Relaxed structures: Hf6NbC4N3

Biaxial strain was applied to Hf6NbC4N3 in the (11-20) plane. Positive strain is tensile. The atoms and the rest of the lattice relaxed, so that the only stress is the imposed one.

Hf6NbC4N3 (R3m), relaxed in PBEsol:
{"group": "R3m", "cell": {"a": 3.224, "c": 54.878}, "sites": [["C", "3a", 0, 0, 0.2138], ["C", "3a", 0, 0, 0.498], ["C", "3a", 0, 0, 0.6452], ["C", "3a", 0, 0, 0.9294], ["Hf", "3a", 0, 0, 0.0014], ["Hf", "3a", 0, 0, 0.1421], ["Hf", "3a", 0, 0, 0.2864], ["Hf", "3a", 0, 0, 0.4263], ["Hf", "3a", 0, 0, 0.5715], ["Hf", "3a", 0, 0, 0.8567], ["N", "3a", 0, 0, 0.0713], ["N", "3a", 0, 0, 0.3589], ["N", "3a", 0, 0, 0.7835], ["Nb", "3a", 0, 0, 0.7154]]}

Hf6NbC4N3 (R3m), -2% biaxial strain in the (11-20) plane, relaxed in r2SCAN:
{"group": "Cm", "cell": {"a": 5.509, "b": 3.284, "c": 18.145, "beta": 95.81}, "sites": [["C", "2a", 0.0017, 0.5, 0.5066], ["C", "2a", 0.0711, 0, 0.2116], ["C", "2a", 0.2863, 0.5, 0.3587], ["C", "2a", 0.3558, 0, 0.0641], ["Hf", "2a", 0.071, 0.5, 0.7217], ["Hf", "2a", 0.1439, 0, 0.4298], ["Hf", "2a", 0.2134, 0.5, 0.1408], ["Hf", "2a", 0.3593, 0.5, 0.5736], ["Hf", "2a", 0.4286, 0, 0.2855], ["Hf", "2a", 0.4983, 0.5, 0.9955], ["N", "2a", 0.1419, 0.5, 0.9235], ["N", "2a", 0.2151, 0, 0.6496], ["N", "2a", 0.4279, 0.5, 0.7854], ["Nb", "2a", 0.2857, 0, 0.8535]]}

Hf6NbC4N3 (R3m), -2% biaxial strain in the (11-20) plane, relaxed in PBEsol:
{"group": "Cm", "cell": {"a": 5.472, "b": 3.263, "c": 18.019, "beta": 95.81}, "sites": [["C", "2a", 0.0015, 0.5, 0.506], ["C", "2a", 0.0711, 0, 0.2118], ["C", "2a", 0.2862, 0.5, 0.3585], ["C", "2a", 0.3557, 0, 0.0644], ["Hf", "2a", 0.0716, 0.5, 0.7212], ["Hf", "2a", 0.1439, 0, 0.43], ["Hf", "2a", 0.2133, 0.5, 0.1406], ["Hf", "2a", 0.3593, 0.5, 0.574], ["Hf", "2a", 0.4286, 0, 0.2854], ["Hf", "2a", 0.4979, 0.5, 0.9953], ["N", "2a", 0.1417, 0.5, 0.9231], ["N", "2a", 0.2152, 0, 0.6494], ["N", "2a", 0.4284, 0.5, 0.7864], ["Nb", "2a", 0.2855, 0, 0.8538]]}

Hf6NbC4N3 (R3m), -1% biaxial strain in the (11-20) plane, relaxed in r2SCAN:
{"group": "Cm", "cell": {"a": 5.566, "b": 3.264, "c": 18.33, "beta": 95.81}, "sites": [["C", "2a", 0.002, 0.5, 0.5066], ["C", "2a", 0.0708, 0, 0.2117], ["C", "2a", 0.2863, 0.5, 0.3587], ["C", "2a", 0.3552, 0, 0.0642], ["Hf", "2a", 0.0724, 0.5, 0.7217], ["Hf", "2a", 0.1436, 0, 0.4297], ["Hf", "2a", 0.2135, 0.5, 0.141], ["Hf", "2a", 0.3585, 0.5, 0.5734], ["Hf", "2a", 0.4286, 0, 0.2855], ["Hf", "2a", 0.4984, 0.5, 0.9958], ["N", "2a", 0.1416, 0.5, 0.9237], ["N", "2a", 0.2158, 0, 0.6496], ["N", "2a", 0.4281, 0.5, 0.7852], ["Nb", "2a", 0.2851, 0, 0.8535]]}

Hf6NbC4N3 (R3m), -1% biaxial strain in the (11-20) plane, relaxed in PBEsol:
{"group": "Cm", "cell": {"a": 5.528, "b": 3.243, "c": 18.203, "beta": 95.81}, "sites": [["C", "2a", 0.0018, 0.5, 0.506], ["C", "2a", 0.0708, 0, 0.2118], ["C", "2a", 0.2862, 0.5, 0.3585], ["C", "2a", 0.3553, 0, 0.0645], ["Hf", "2a", 0.0726, 0.5, 0.7211], ["Hf", "2a", 0.1436, 0, 0.4299], ["Hf", "2a", 0.2134, 0.5, 0.1407], ["Hf", "2a", 0.3587, 0.5, 0.5738], ["Hf", "2a", 0.4285, 0, 0.2854], ["Hf", "2a", 0.4982, 0.5, 0.9955], ["N", "2a", 0.1414, 0.5, 0.9232], ["N", "2a", 0.2158, 0, 0.6494], ["N", "2a", 0.4286, 0.5, 0.7863], ["Nb", "2a", 0.2851, 0, 0.8538]]}

Hf6NbC4N3 (R3m), +2% biaxial strain in the (11-20) plane, other dimensions held, relaxed in r2SCAN:
{"group": "Cm", "cell": {"a": 5.734, "b": 3.246, "c": 18.885, "beta": 95.81}, "sites": [["C", "2a", 0.1459, 0.5, 0.9357], ["C", "2a", 0.214, 0, 0.6413], ["C", "2a", 0.4298, 0.5, 0.7882], ["C", "2a", 0.4978, 0, 0.4934], ["Hf", "2a", 0.0007, 0, 0.0035], ["Hf", "2a", 0.0717, 0.5, 0.7145], ["Hf", "2a", 0.1439, 0, 0.4274], ["Hf", "2a", 0.2861, 0, 0.8586], ["Hf", "2a", 0.3577, 0.5, 0.5708], ["Hf", "2a", 0.4234, 0, 0.2781], ["N", "2a", 0.0711, 0, 0.2159], ["N", "2a", 0.2823, 0.5, 0.3504], ["N", "2a", 0.3593, 0, 0.0757], ["Nb", "2a", 0.2164, 0.5, 0.1466]]}

Hf6NbC4N3 (R3m), +2% biaxial strain in the (11-20) plane, other dimensions held, relaxed in PBEsol:
{"group": "Cm", "cell": {"a": 5.696, "b": 3.224, "c": 18.755, "beta": 95.81}, "sites": [["C", "2a", 0.1456, 0.5, 0.9355], ["C", "2a", 0.214, 0, 0.6415], ["C", "2a", 0.4297, 0.5, 0.7882], ["C", "2a", 0.498, 0, 0.494], ["Hf", "2a", 0.0006, 0, 0.0038], ["Hf", "2a", 0.0717, 0.5, 0.7146], ["Hf", "2a", 0.1437, 0, 0.4269], ["Hf", "2a", 0.2861, 0, 0.859], ["Hf", "2a", 0.3574, 0.5, 0.5704], ["Hf", "2a", 0.4244, 0, 0.2786], ["N", "2a", 0.071, 0, 0.2143], ["N", "2a", 0.2825, 0.5, 0.3504], ["N", "2a", 0.3594, 0, 0.0765], ["Nb", "2a", 0.216, 0.5, 0.1463]]}
